Relaxed structures: MgZnO2

One point defect at a time was put into MgZnO2: O vacancy (next to 2 Mg and 2 Zn); Mg vacancy (site 2 of 3); Mg-on-Zn antisite (site 2 of 3). The perfect cell has 36 atoms. Its lattice was held, and the atoms relaxed.

A neutral O vacancy (next to 2 Mg and 2 Zn) in MgZnO2 (C2), 36-atom cell, relaxed in PBEsol (VASP):
35
Lattice="0 4.5749 -4.5738 6.8017 -4.5734 -2.2869 -6.8017 -4.5734 -2.2869" pbc="T T T"
O -1.164 -3.425 -7.991
Zn 2.261 -4.569 -6.855
Mg 0.015 -2.281 -6.859
Zn 6.778 -0.006 -6.86
Mg -2.28 -4.55 -6.829
Zn 2.361 -0.123 -6.737
O -1.151 -5.72 -5.726
O -3.4 -3.419 -5.704
O 1.147 -3.406 -5.711
O -1.151 -1.153 -5.73
O -5.679 -1.142 -5.716
O -3.4 1.138 -5.727
O 1.15 1.121 -5.722
Zn 2.364 -2.162 -4.7
Zn 2.257 -6.854 -4.573
Zn 0.021 -4.556 -4.559
Mg 4.496 -4.567 -4.565
Mg -6.793 -2.284 -4.571
Mg -2.271 -2.28 -4.565
Zn -0.012 -0.001 -4.577
Mg -2.277 2.265 -4.603
Zn 2.261 2.286 -4.578
O 1.15 -1.145 -3.456
O -3.399 -5.716 -3.43
O 1.145 -5.709 -3.41
O -5.685 -3.433 -3.427
O -1.141 -3.418 -3.419
O 3.36 -3.428 -3.428
O -3.4 -1.147 -3.433
O -1.164 1.165 -3.417
Mg -2.275 -4.577 -2.296
Mg 0.049 -2.302 -2.306
Mg 4.5 -2.293 -2.296
Zn 2.258 -0.004 -2.286
O -1.148 -1.166 -1.164

A neutral Mg vacancy (site 2 of 3) in MgZnO2 (C2), 36-atom cell, spin-polarized, relaxed in PBEsol (VASP):
35
Lattice="0 4.5749 -4.5738 6.8017 -4.5734 -2.2869 -6.8017 -4.5734 -2.2869" pbc="T T T"
O -1.152 -3.409 -7.993
Zn 2.259 -4.588 -6.852
Mg 0.022 -2.294 -6.881
Mg 4.521 -2.292 -6.861
Mg -2.255 -4.559 -6.838
Zn -4.518 -2.27 -6.82
O -0.979 -0.943 -5.898
O -3.503 -3.506 -5.788
O -1.131 -5.733 -5.723
O 1.115 -3.428 -5.708
O -5.692 -1.126 -5.721
O 3.418 -1.142 -5.708
O -3.434 1.154 -5.7
O 1.178 1.168 -5.704
Zn 0.007 -4.598 -4.568
Mg -6.786 -2.286 -4.574
Zn 2.273 -2.286 -4.574
Zn 0.007 0.027 -4.579
O -3.434 -5.726 -3.448
O 1.178 -5.74 -3.444
O -5.692 -3.446 -3.426
O 3.418 -3.43 -3.44
O -3.503 -1.066 -3.359
O 1.115 -1.144 -3.44
O -1.131 1.161 -3.425
O -0.979 -3.629 -3.25
Mg -2.378 -4.573 -2.287
Zn 2.283 -4.573 -2.287
Zn 6.76 -4.573 -2.287
Zn -4.518 -2.302 -2.328
Mg 0.022 -2.277 -2.267
Mg 4.521 -2.28 -2.287
Mg -2.255 -0.013 -2.309
Zn 2.259 0.016 -2.296
O -1.152 -1.163 -1.155

A neutral Mg-on-Zn antisite (site 2 of 3) in MgZnO2 (C2), 36-atom cell, relaxed in PBEsol (VASP):
36
Lattice="0 4.5749 -4.5738 6.8017 -4.5734 -2.2869 -6.8017 -4.5734 -2.2869" pbc="T T T"
O -1.143 -3.415 -7.991
Mg 2.257 -4.572 -6.861
Zn -4.537 -2.283 -6.854
Mg 0.009 -2.273 -6.859
Zn 6.788 -0.005 -6.855
O -1.143 -5.729 -5.731
O -3.387 -3.425 -5.712
O 1.128 -3.427 -5.729
O -5.674 -1.144 -5.705
O -1.148 -1.147 -5.729
O 3.415 -1.147 -5.722
O -3.396 1.136 -5.705
O 1.136 1.142 -5.715
Zn -4.529 -4.57 -4.571
Zn -0.013 -4.567 -4.58
Mg -2.265 -2.285 -4.567
Zn 2.265 -2.288 -4.581
Zn -0.013 0.001 -4.574
Mg 4.526 0.001 -4.574
Mg -2.265 2.287 -4.581
O -3.39 -5.717 -3.427
O 1.132 -5.715 -3.437
O -5.67 -3.431 -3.424
O -1.135 -3.415 -3.417
O 3.412 -3.429 -3.434
O -3.396 -1.134 -3.443
O 1.136 -1.14 -3.432
O -1.148 1.149 -3.419
Mg -2.272 -4.563 -2.289
Zn 2.273 -4.576 -2.29
Zn -4.514 -2.286 -2.287
Mg 0.027 -2.286 -2.287
Mg 4.528 -2.286 -2.287
Mg -2.272 -0.01 -2.285
Mg 0.009 2.275 -2.289
O -1.135 -1.158 -1.157
